Crystal record: Ba2CuAgAs2 (Amm2)

Ba2CuAgAs2 was derived from BaCuAs (Cmcm) by making a 2 + 2 superlattice of Cu and Li (001) planes (on the ordered crystal's own axes), then replacing Li by Ag.

Structure relaxed by HSE06 in the program VASP. Relaxed separately: r2SCAN (VASP), the machine-learned potential PET-MAD-S 1.6 and PBEsol (GPAW).

Computing times, on virtual CPUs of a shared Intel Xeon server
Method | k-points | One run
HSE06 (VASP) | 3×3×2 | not given
PBEsol (GPAW) | 7×7×4 | 4.1 min on 8 CPUs
r2SCAN (VASP) | 7×7×4 | not given
PET-MAD-S 1.6 | n/a | under 1 s on 1 CPU
One run is the wall time to compute the 12-atom cell from scratch, at fixed geometry with those k-points, plus any analysis of its bands, orbitals and charges, which differs between methods. Semilocal runs correct the energies, forces and stresses of HSE06 (VASP) for a coarse k-mesh, and a single run's time leaves them out.

The HSE06 k-mesh is coarse, which can put its gap about 0.05 eV off. The density of states is a broadened average over interpolated bands, and can be 20% or more from the value at the Fermi level itself.

Property | Method and value
Band gap (eV) | HSE06 gives 0.45, r2SCAN gives 0.15, PBEsol gives 0.00
Formation energy (eV/atom) | HSE06 gives −0.832, r2SCAN gives −0.853, PET-MAD-S 1.6 gives −0.856, PBEsol gives −0.659
Volume per atom (Å³) | HSE06 gives 31.40, r2SCAN gives 31.13, PET-MAD-S 1.6 gives 30.80, PBEsol gives 30.18
Bulk modulus (GPa) | PET-MAD-S 1.6 gives 40
Density of states within 0.4 eV of E_F (states/eV per atom) | PBEsol gives 0.12

In HSE06 the conduction edge is mainly Ag p, Ba d and Cu p.

At 0 K, PET-MAD-S 1.6 finds no imaginary vibration in a supercell of 48 atoms.

The crystal is orthorhombic (Amm2). Its primitive cell in POSCAR format:
Ba2CuAgAs2
1.0
1.5303 -4.615 0
-7.971 -0.0818 0
0 0 -10.2066
Ag Cu As Ba
2 2 4 4
Direct
0.9951 0.9901 0.7571
0.9951 0.9901 0.4929
0.0054 0.0108 0.2432
0.0054 0.0108 0.0068
0.8556 0.7112 0.625
0.8729 0.7457 0.125
0.1364 0.2727 0.8839
0.1364 0.2727 0.3661
0.6478 0.2957 0.625
0.6516 0.3032 0.125
0.3492 0.6984 0.8793
0.3492 0.6984 0.3707